CdZn4O5 (Immm)

This crystal was derived from MgZn4O5 (Immm; itself made from ZnO by substitution) by replacing Mg by Cd.

Structure relaxed by r2SCAN in the program VASP. Also run on that structure: BEEF-vdW (VASP). Relaxed separately: PBEsol (GPAW) and the machine-learned potential MACE-MPA-0.

Computing times, on virtual CPUs of a shared Intel Xeon server
Method | k-points | One run
r2SCAN (VASP) | 11×11×11 | not given
PBEsol (GPAW) | 11×11×11 | 17 min on 8 CPUs
BEEF-vdW (VASP) | 11×11×11 | not given
MACE-MPA-0 | n/a | under 1 s on 1 CPU
One run is the wall time to compute the 10-atom cell from scratch, at fixed geometry with those k-points, plus any analysis of its bands, orbitals and charges, which differs between methods.

A machine-learned potential finds that this structure, once disturbed, distorts and gains at least 11 meV per atom. BEEF-vdW is a GGA with nonlocal correlation for dispersion forces, fitted with surface chemistry in mind. BEEF-vdW typically makes a semiconductor's gap 0.9 eV too narrow.

The crystal is orthorhombic, Immm (No. 71), with a = 3.065 Å, b = 4.435 Å, c = 15.467 Å. Its sites are O 4j (0, 1/2, 0.1987), 4j (1/2, 0, 0.1128), 2d (0, 1/2, 0); Cd 2a (0, 0, 0); Zn 4i (0, 0, 0.3950), 4i (0, 0, 0.2035). Zn has 6 O at 2.08 to 2.23 Å; Cd has 6 O at 2.22 to 2.32 Å.

Property | r2SCAN | PBEsol | MACE-MPA-0 | BEEF-vdW
Band gap (eV) | 0.94 | 0.36 | n/a | 0.54
Formation energy (eV/atom) | −1.455 | −1.263 | −1.342 | n/a
Volume per atom (Å³) | 10.51 | 10.37 | 10.88 | n/a
Bulk modulus (GPa) | n/a | n/a | 158 | n/a
Harmonic-mean electron mass (m_e) | 0.188 | n/a | n/a | 0.165

In r2SCAN the gap is direct; the valence edge is mainly O p and Zn d; the conduction edge is mainly Zn s and O s.

At 0 K, MACE-MPA-0 finds it unstable, with imaginary vibration at the zone centre (down to 132i cm⁻¹).